Relaxed structures: Y3Si

The outermost plane of Y on both faces of a (010) film of Y3Si was replaced by Sc, La or Lu. The film has 24 atoms in its cell. They relaxed, at the in-plane lattice that an earlier step gave it.

A (010) film of Y3Si, about 14 Å thick, relaxed in PBEsol:
24
Lattice="6.1707 0 0 0 7.6561 0 0 0 25.5397" pbc="T T F"
Y 0.968 2.457 6.615
Y 2.118 6.285 6.615
Y 3.888 3.584 8.199
Y 5.369 7.412 8.199
Si 2.669 0.924 8.293
Si 0.416 4.752 8.293
Y 0.906 2.459 10.018
Y 2.179 6.287 10.018
Y 4.01 1.372 11.02
Y 5.246 5.2 11.02
Y 0.774 0.242 12.77
Si 5.772 2.914 12.77
Y 2.312 4.07 12.77
Si 3.484 6.742 12.77
Y 4.01 1.372 14.52
Y 5.246 5.2 14.52
Y 0.906 2.459 15.521
Y 2.179 6.287 15.521
Si 2.669 0.924 17.246
Si 0.416 4.752 17.246
Y 3.888 3.584 17.341
Y 5.369 7.412 17.341
Y 0.968 2.457 18.925
Y 2.118 6.285 18.925

A (010) film of Y3Si, about 14 Å thick, relaxed in r2SCAN:
24
Lattice="6.1707 0 0 0 7.6561 0 0 0 25.5397" pbc="T T F"
Y 0.976 2.466 6.44
Y 2.11 6.294 6.44
Y 3.896 3.594 8.06
Y 5.36 7.422 8.06
Si 2.641 0.928 8.166
Si 0.444 4.756 8.166
Y 0.933 2.481 9.937
Y 2.152 6.309 9.937
Y 4.028 1.34 10.971
Y 5.228 5.168 10.971
Y 0.785 0.235 12.77
Si 5.74 2.896 12.77
Y 2.301 4.063 12.77
Si 3.516 6.724 12.77
Y 4.028 1.34 14.569
Y 5.228 5.168 14.569
Y 0.933 2.481 15.602
Y 2.152 6.309 15.602
Si 2.641 0.928 17.374
Si 0.444 4.756 17.374
Y 3.896 3.594 17.479
Y 5.36 7.422 17.479
Y 0.976 2.466 19.1
Y 2.11 6.294 19.1

A (010) film of Y3Si, about 14 Å thick, with Sc for the outermost Y, relaxed in PBEsol:
24
Lattice="6.1707 0 0 0 7.6561 0 0 0 25.3116" pbc="T T F"
Sc 0.985 2.469 6.717
Sc 2.101 6.297 6.717
Y 3.885 3.589 8.079
Y 5.371 7.417 8.079
Si 2.651 0.913 8.154
Si 0.434 4.741 8.154
Y 0.886 2.452 9.92
Y 2.199 6.281 9.92
Y 4.002 1.376 10.901
Y 5.254 5.204 10.901
Y 0.777 0.237 12.656
Si 5.761 2.911 12.656
Y 2.308 4.065 12.656
Si 3.495 6.739 12.656
Y 4.002 1.376 14.41
Y 5.254 5.204 14.41
Y 0.886 2.452 15.392
Y 2.199 6.281 15.392
Si 2.651 0.913 17.158
Y 3.885 3.589 17.233
Si 0.434 4.741 17.158
Y 5.371 7.417 17.233
Sc 0.985 2.469 18.595
Sc 2.101 6.297 18.595

A (010) film of Y3Si, about 14 Å thick, with Sc for the outermost Y, relaxed in r2SCAN:
24
Lattice="6.1707 0 0 0 7.6561 0 0 0 25.3116" pbc="T T F"
Sc 0.994 2.475 6.541
Sc 2.092 6.303 6.541
Y 3.897 3.601 7.927
Y 5.359 7.429 7.927
Si 2.625 0.917 8.026
Si 0.46 4.745 8.026
Y 0.915 2.477 9.834
Y 2.17 6.305 9.834
Y 4.023 1.343 10.853
Y 5.233 5.171 10.853
Y 0.789 0.229 12.656
Si 5.731 2.892 12.656
Y 2.296 4.057 12.656
Si 3.525 6.72 12.656
Y 4.023 1.343 14.458
Y 5.233 5.171 14.458
Y 0.915 2.477 15.478
Y 2.17 6.305 15.478
Si 2.625 0.917 17.286
Si 0.46 4.745 17.286
Y 3.897 3.601 17.385
Y 5.359 7.429 17.385
Sc 0.994 2.475 18.77
Sc 2.092 6.303 18.77

A (010) film of Y3Si, about 14 Å thick, with La for the outermost Y, relaxed in PBEsol:
24
Lattice="6.1707 0 0 0 7.6561 0 0 0 25.3116" pbc="T T F"
La 0.91 2.447 6.335
La 2.175 6.275 6.335
Y 3.885 3.584 8.118
Y 5.372 7.412 8.118
Si 2.642 0.927 8.181
Si 0.443 4.755 8.181
Y 0.9 2.457 9.905
Y 2.185 6.285 9.905
Y 4.008 1.376 10.904
Y 5.248 5.204 10.904
Y 0.774 0.246 12.656
Si 5.77 2.918 12.656
Y 2.312 4.074 12.656
Si 3.486 6.746 12.656
Y 4.008 1.376 14.407
Y 5.248 5.204 14.407
Y 0.9 2.457 15.407
Y 2.185 6.285 15.407
Si 2.642 0.927 17.13
Si 0.443 4.755 17.13
Y 3.885 3.584 17.193
Y 5.372 7.412 17.193
La 0.91 2.447 18.977
La 2.175 6.275 18.977

A (010) film of Y3Si, about 14 Å thick, with La for the outermost Y, relaxed in r2SCAN:
24
Lattice="6.1707 0 0 0 7.6561 0 0 0 25.3116" pbc="T T F"
La 0.898 2.451 6.154
La 2.187 6.279 6.154
Y 3.891 3.592 7.981
Y 5.365 7.42 7.981
Si 2.612 0.933 8.051
Si 0.473 4.761 8.051
Y 0.931 2.482 9.827
Y 2.154 6.31 9.827
Y 4.03 1.344 10.856
Y 5.227 5.172 10.856
Y 0.786 0.24 12.656
Si 5.739 2.903 12.656
Y 2.299 4.069 12.656
Si 3.517 6.731 12.656
Y 4.03 1.344 14.456
Y 5.227 5.172 14.456
Y 0.931 2.482 15.484
Y 2.154 6.31 15.484
Si 2.612 0.933 17.261
Y 3.891 3.592 17.33
Si 0.473 4.761 17.261
Y 5.365 7.42 17.33
La 0.898 2.451 19.158
La 2.187 6.279 19.158

A (010) film of Y3Si, about 14 Å thick, with Lu for the outermost Y, relaxed in PBEsol:
24
Lattice="6.1707 0 0 0 7.6561 0 0 0 25.3116" pbc="T T F"
Lu 0.981 2.455 6.579
Lu 2.105 6.283 6.579
Y 3.892 3.585 8.065
Y 5.364 7.413 8.065
Si 2.69 0.928 8.187
Si 0.395 4.756 8.187
Y 0.9 2.454 9.899
Y 2.186 6.282 9.899
Y 4.005 1.375 10.906
Y 5.251 5.203 10.906
Y 0.777 0.239 12.656
Si 5.772 2.911 12.656
Y 2.309 4.067 12.656
Si 3.484 6.739 12.656
Y 4.005 1.375 14.406
Y 5.251 5.203 14.406
Y 0.9 2.454 15.413
Y 2.186 6.282 15.413
Si 2.69 0.928 17.125
Si 0.395 4.756 17.125
Y 3.892 3.585 17.246
Y 5.364 7.413 17.246
Lu 0.981 2.455 18.733
Lu 2.105 6.283 18.733

A (010) film of Y3Si, about 14 Å thick, with Lu for the outermost Y, relaxed in r2SCAN:
24
Lattice="6.1707 0 0 0 7.6561 0 0 0 25.3116" pbc="T T F"
Lu 0.996 2.462 6.411
Lu 2.089 6.291 6.411
Y 3.902 3.594 7.923
Y 5.354 7.422 7.923
Si 2.661 0.931 8.061
Si 0.424 4.759 8.061
Y 0.929 2.478 9.819
Y 2.156 6.306 9.819
Y 4.026 1.343 10.855
Y 5.23 5.171 10.855
Y 0.786 0.233 12.656
Si 5.739 2.895 12.656
Y 2.299 4.061 12.656
Si 3.517 6.723 12.656
Y 4.026 1.343 14.456
Y 5.23 5.171 14.456
Y 0.929 2.478 15.492
Y 2.156 6.306 15.492
Si 2.661 0.931 17.251
Si 0.424 4.759 17.251
Y 3.902 3.594 17.389
Y 5.354 7.422 17.389
Lu 0.996 2.462 18.901
Lu 2.089 6.291 18.901
